Relaxed structures: Rb2S

Biaxial strain was applied to Rb2S in the (001) plane. Positive strain is tensile. The atoms and the rest of the lattice relaxed, so that the only stress is the imposed one.

Rb2S (Fm-3m), relaxed in PBEsol (Quantum ESPRESSO):
{"group": "Fm-3m", "cell": {"a": 7.644}, "sites": [["Rb", "8c", 0.25, 0.25, 0.25], ["S", "4a", 0, 0, 0]]}

Rb2S (Fm-3m), relaxed in MS2 (GPAW):
{"group": "Fm-3m", "cell": {"a": 7.752}, "sites": [["Rb", "8c", 0.25, 0.25, 0.25], ["S", "4a", 0, 0, 0]]}

Rb2S (Fm-3m), -1.6% biaxial strain in the (001) plane, relaxed in PBEsol (Quantum ESPRESSO):
{"group": "I4/mmm", "cell": {"a": 5.319, "c": 7.735}, "sites": [["Rb", "4d", 0, 0.5, 0.25], ["S", "2a", 0, 0, 0]]}

Rb2S (Fm-3m), -1.6% biaxial strain in the (001) plane, relaxed in PBE+D3(BJ) (VASP):
{"group": "I4/mmm", "cell": {"a": 5.366, "c": 7.801}, "sites": [["Rb", "4d", 0, 0.5, 0.25], ["S", "2a", 0, 0, 0]]}

Rb2S (Fm-3m), -1.6% biaxial strain in the (001) plane, relaxed in MS2 (GPAW):
{"group": "I4/mmm", "cell": {"a": 5.394, "c": 7.845}, "sites": [["Rb", "4d", 0, 0.5, 0.25], ["S", "2a", 0, 0, 0]]}

Rb2S (Fm-3m), -0.8% biaxial strain in the (001) plane, relaxed in PBEsol (Quantum ESPRESSO):
{"group": "I4/mmm", "cell": {"a": 5.362, "c": 7.689}, "sites": [["Rb", "4d", 0, 0.5, 0.25], ["S", "2a", 0, 0, 0]]}

Rb2S (Fm-3m), -0.8% biaxial strain in the (001) plane, relaxed in PBE+D3(BJ) (VASP):
{"group": "I4/mmm", "cell": {"a": 5.409, "c": 7.755}, "sites": [["Rb", "4d", 0, 0.5, 0.25], ["S", "2a", 0, 0, 0]]}

Rb2S (Fm-3m), -0.8% biaxial strain in the (001) plane, relaxed in MS2 (GPAW):
{"group": "I4/mmm", "cell": {"a": 5.438, "c": 7.798}, "sites": [["Rb", "4d", 0, 0.5, 0.25], ["S", "2a", 0, 0, 0]]}

Rb2S (Fm-3m), +0.8% biaxial strain in the (001) plane, relaxed in PBEsol (Quantum ESPRESSO):
{"group": "I4/mmm", "cell": {"a": 5.449, "c": 7.601}, "sites": [["Rb", "4d", 0, 0.5, 0.25], ["S", "2a", 0, 0, 0]]}

Rb2S (Fm-3m), +0.8% biaxial strain in the (001) plane, relaxed in PBE+D3(BJ) (VASP):
{"group": "I4/mmm", "cell": {"a": 5.496, "c": 7.668}, "sites": [["Rb", "4d", 0, 0.5, 0.25], ["S", "2a", 0, 0, 0]]}

Rb2S (Fm-3m), +0.8% biaxial strain in the (001) plane, relaxed in MS2 (GPAW):
{"group": "I4/mmm", "cell": {"a": 5.525, "c": 7.708}, "sites": [["Rb", "4d", 0, 0.5, 0.25], ["S", "2a", 0, 0, 0]]}

Rb2S (Fm-3m), +1.6% biaxial strain in the (001) plane, relaxed in PBEsol (Quantum ESPRESSO):
{"group": "I4/mmm", "cell": {"a": 5.492, "c": 7.56}, "sites": [["Rb", "4d", 0, 0.5, 0.25], ["S", "2a", 0, 0, 0]]}

Rb2S (Fm-3m), +1.6% biaxial strain in the (001) plane, relaxed in PBE+D3(BJ) (VASP):
{"group": "I4/mmm", "cell": {"a": 5.54, "c": 7.627}, "sites": [["Rb", "4d", 0, 0.5, 0.25], ["S", "2a", 0, 0, 0]]}

Rb2S (Fm-3m), +1.6% biaxial strain in the (001) plane, relaxed in MS2 (GPAW):
{"group": "I4/mmm", "cell": {"a": 5.569, "c": 7.665}, "sites": [["Rb", "4d", 0, 0.5, 0.25], ["S", "2a", 0, 0, 0]]}

Rb2S (Fm-3m), +1.6% biaxial strain in the (001) plane, other dimensions held, relaxed in PBEsol (Quantum ESPRESSO):
{"group": "I4/mmm", "cell": {"a": 5.492, "c": 7.644}, "sites": [["Rb", "4d", 0, 0.5, 0.25], ["S", "2a", 0, 0, 0]]}

Rb2S (Fm-3m), +1.6% biaxial strain in the (001) plane, other dimensions held, relaxed in PBE+D3(BJ) (VASP):
{"group": "I4/mmm", "cell": {"a": 5.54, "c": 7.711}, "sites": [["Rb", "4d", 0, 0.5, 0.25], ["S", "2a", 0, 0, 0]]}

Rb2S (Fm-3m), +1.6% biaxial strain in the (001) plane, other dimensions held, relaxed in MS2 (GPAW):
{"group": "I4/mmm", "cell": {"a": 5.569, "c": 7.752}, "sites": [["Rb", "4d", 0, 0.5, 0.25], ["S", "2a", 0, 0, 0]]}
